Relaxed structures: SnSi9C2

A uniaxial stress strained SnSi9C2 along [010]. Positive strain is tensile. Indices refer to the conventional cell of the ordered crystal (Cm). The atoms and the rest of the lattice relaxed, so that the only stress is the imposed one.

SnSi9C2 (Cm), -1% uniaxial strain along [010], relaxed in PBEsol (VASP):
{"group": "Cm", "cell": {"a": 12.242, "b": 3.553, "c": 10.379, "beta": 114.74}, "sites": [["C", "2a", 0.1575, 0.5, 0.0896], ["C", "2a", 0.4956, 0, 0.3461], ["Si", "2a", 0.0149, 0.5, 0.9159], ["Si", "2a", 0.1621, 0, 0.1892], ["Si", "2a", 0.1691, 0, 0.724], ["Si", "2a", 0.3035, 0.5, 0.0617], ["Si", "2a", 0.3331, 0, 0.9392], ["Si", "2a", 0.3559, 0.5, 0.529], ["Si", "2a", 0.3578, 0, 0.3882], ["Si", "2a", 0.4942, 0.5, 0.2545], ["Si", "2a", 0.4999, 0.5, 0.7666], ["Sn", "2a", 0.1563, 0.5, 0.5459]]}

SnSi9C2 (Cm), -2% uniaxial strain along [010], relaxed in PBEsol (VASP):
{"group": "Cm", "cell": {"a": 12.255, "b": 3.518, "c": 10.417, "beta": 114.73}, "sites": [["C", "2a", 0.1575, 0.5, 0.0894], ["C", "2a", 0.4955, 0, 0.3465], ["Si", "2a", 0.0151, 0.5, 0.9163], ["Si", "2a", 0.162, 0, 0.1895], ["Si", "2a", 0.1692, 0, 0.7248], ["Si", "2a", 0.3037, 0.5, 0.062], ["Si", "2a", 0.3333, 0, 0.9387], ["Si", "2a", 0.3561, 0.5, 0.5296], ["Si", "2a", 0.3575, 0, 0.3879], ["Si", "2a", 0.494, 0.5, 0.2542], ["Si", "2a", 0.4998, 0.5, 0.7661], ["Sn", "2a", 0.1563, 0.5, 0.5451]]}

SnSi9C2 (Cm), -3% uniaxial strain along [010], relaxed in PBEsol (VASP):
{"group": "Cm", "cell": {"a": 12.27, "b": 3.482, "c": 10.452, "beta": 114.66}, "sites": [["C", "2a", 0.1576, 0.5, 0.0892], ["C", "2a", 0.4952, 0, 0.3467], ["Si", "2a", 0.0155, 0.5, 0.9169], ["Si", "2a", 0.1619, 0, 0.1898], ["Si", "2a", 0.1693, 0, 0.7262], ["Si", "2a", 0.3038, 0.5, 0.0624], ["Si", "2a", 0.3337, 0, 0.9382], ["Si", "2a", 0.3565, 0.5, 0.5303], ["Si", "2a", 0.3571, 0, 0.3874], ["Si", "2a", 0.4938, 0.5, 0.2536], ["Si", "2a", 0.4995, 0.5, 0.7657], ["Sn", "2a", 0.1561, 0.5, 0.5435]]}

SnSi9C2 (Cm), -3% uniaxial strain along [010], other dimensions held, relaxed in PBEsol (VASP):
{"group": "Cm", "cell": {"a": 12.223, "b": 3.482, "c": 10.346, "beta": 114.73}, "sites": [["C", "2a", 0.1574, 0.5, 0.0901], ["C", "2a", 0.4956, 0, 0.3459], ["Si", "2a", 0.0151, 0.5, 0.9172], ["Si", "2a", 0.1619, 0, 0.1902], ["Si", "2a", 0.169, 0, 0.7256], ["Si", "2a", 0.3032, 0.5, 0.0626], ["Si", "2a", 0.3336, 0, 0.9386], ["Si", "2a", 0.3566, 0.5, 0.5299], ["Si", "2a", 0.3576, 0, 0.387], ["Si", "2a", 0.494, 0.5, 0.2533], ["Si", "2a", 0.4994, 0.5, 0.766], ["Sn", "2a", 0.1566, 0.5, 0.5436]]}
